Relaxed structures: Ru11Mo

A uniaxial stress strained Ru11Mo along [100]. Positive strain is tensile. Indices refer to the conventional cell of the ordered crystal (Pmm2). On the hexagonal axes of the simpler crystal in which Mo and Ru aren't told apart, [100] is of the type <11-20>. The atoms and the rest of the lattice relaxed, so that the only stress is the imposed one.

Ru11Mo (Pmm2), relaxed in MS2 (VASP):
{"group": "Pmm2", "cell": {"a": 2.695, "b": 12.777, "c": 4.668}, "sites": [["Mo", "1c", 0.5, 0, 0.6639], ["Ru", "1a", 0, 0, 0.1694], ["Ru", "1b", 0, 0.5, 0.832], ["Ru", "1d", 0.5, 0.5, 0.3337], ["Ru", "2g", 0, 0.1704, 0.8355], ["Ru", "2g", 0, 0.3359, 0.1699], ["Ru", "2h", 0.5, 0.1677, 0.331], ["Ru", "2h", 0.5, 0.3346, 0.6641]]}

Ru11Mo (Pmm2), +1% uniaxial strain along [100], relaxed in PBE (VASP):
{"group": "Pmm2", "cell": {"a": 2.757, "b": 12.911, "c": 4.716}, "sites": [["Mo", "1c", 0.5, 0, 0.6636], ["Ru", "1a", 0, 0, 0.1703], ["Ru", "1b", 0, 0.5, 0.8319], ["Ru", "1d", 0.5, 0.5, 0.3334], ["Ru", "2g", 0, 0.1693, 0.834], ["Ru", "2g", 0, 0.3357, 0.1704], ["Ru", "2h", 0.5, 0.1673, 0.3309], ["Ru", "2h", 0.5, 0.3344, 0.6651]]}

Ru11Mo (Pmm2), +1% uniaxial strain along [100], relaxed in MS2 (VASP):
{"group": "Pmm2", "cell": {"a": 2.722, "b": 12.752, "c": 4.655}, "sites": [["Mo", "1c", 0.5, 0, 0.6647], ["Ru", "1a", 0, 0, 0.1702], ["Ru", "1b", 0, 0.5, 0.8316], ["Ru", "1d", 0.5, 0.5, 0.3333], ["Ru", "2g", 0, 0.1704, 0.8347], ["Ru", "2g", 0, 0.3359, 0.1704], ["Ru", "2h", 0.5, 0.1677, 0.3304], ["Ru", "2h", 0.5, 0.3346, 0.6646]]}

Ru11Mo (Pmm2), +2% uniaxial strain along [100], relaxed in PBE (VASP):
{"group": "Pmm2", "cell": {"a": 2.785, "b": 12.885, "c": 4.703}, "sites": [["Mo", "1c", 0.5, 0, 0.6643], ["Ru", "1a", 0, 0, 0.1711], ["Ru", "1b", 0, 0.5, 0.8314], ["Ru", "1d", 0.5, 0.5, 0.3329], ["Ru", "2g", 0, 0.1692, 0.8333], ["Ru", "2g", 0, 0.3357, 0.1708], ["Ru", "2h", 0.5, 0.1673, 0.3304], ["Ru", "2h", 0.5, 0.3344, 0.6656]]}

Ru11Mo (Pmm2), +2% uniaxial strain along [100], relaxed in MS2 (VASP):
{"group": "Pmm2", "cell": {"a": 2.749, "b": 12.726, "c": 4.642}, "sites": [["Mo", "1c", 0.5, 0, 0.6654], ["Ru", "1a", 0, 0, 0.1709], ["Ru", "1b", 0, 0.5, 0.8312], ["Ru", "1d", 0.5, 0.5, 0.3329], ["Ru", "2g", 0, 0.1703, 0.834], ["Ru", "2g", 0, 0.3359, 0.1708], ["Ru", "2h", 0.5, 0.1677, 0.3298], ["Ru", "2h", 0.5, 0.3347, 0.6652]]}

Ru11Mo (Pmm2), +3% uniaxial strain along [100], relaxed in PBE (VASP):
{"group": "Pmm2", "cell": {"a": 2.812, "b": 12.858, "c": 4.691}, "sites": [["Mo", "1c", 0.5, 0, 0.6651], ["Ru", "1a", 0, 0, 0.1719], ["Ru", "1b", 0, 0.5, 0.8311], ["Ru", "1d", 0.5, 0.5, 0.3324], ["Ru", "2g", 0, 0.1691, 0.8326], ["Ru", "2g", 0, 0.3357, 0.1712], ["Ru", "2h", 0.5, 0.1673, 0.33], ["Ru", "2h", 0.5, 0.3345, 0.666]]}

Ru11Mo (Pmm2), +3% uniaxial strain along [100], relaxed in MS2 (VASP):
{"group": "Pmm2", "cell": {"a": 2.776, "b": 12.699, "c": 4.629}, "sites": [["Mo", "1c", 0.5, 0, 0.6663], ["Ru", "1a", 0, 0, 0.1717], ["Ru", "1b", 0, 0.5, 0.8309], ["Ru", "1d", 0.5, 0.5, 0.3323], ["Ru", "2g", 0, 0.1702, 0.8332], ["Ru", "2g", 0, 0.336, 0.1713], ["Ru", "2h", 0.5, 0.1677, 0.3292], ["Ru", "2h", 0.5, 0.3347, 0.6656]]}

Ru11Mo (Pmm2), +3% uniaxial strain along [100], other dimensions held, relaxed in PBE (VASP):
{"group": "Pmm2", "cell": {"a": 2.812, "b": 12.937, "c": 4.729}, "sites": [["Mo", "1c", 0.5, 0, 0.6641], ["Ru", "1a", 0, 0, 0.1715], ["Ru", "1b", 0, 0.5, 0.8313], ["Ru", "1d", 0.5, 0.5, 0.3329], ["Ru", "2g", 0, 0.1691, 0.8332], ["Ru", "2g", 0, 0.3358, 0.1711], ["Ru", "2h", 0.5, 0.1673, 0.3303], ["Ru", "2h", 0.5, 0.3345, 0.6655]]}

Ru11Mo (Pmm2), +3% uniaxial strain along [100], other dimensions held, relaxed in MS2 (VASP):
{"group": "Pmm2", "cell": {"a": 2.776, "b": 12.777, "c": 4.668}, "sites": [["Mo", "1c", 0.5, 0, 0.6653], ["Ru", "1a", 0, 0, 0.1714], ["Ru", "1b", 0, 0.5, 0.8311], ["Ru", "1d", 0.5, 0.5, 0.3329], ["Ru", "2g", 0, 0.1703, 0.8339], ["Ru", "2g", 0, 0.3361, 0.1712], ["Ru", "2h", 0.5, 0.1677, 0.3296], ["Ru", "2h", 0.5, 0.3347, 0.665]]}
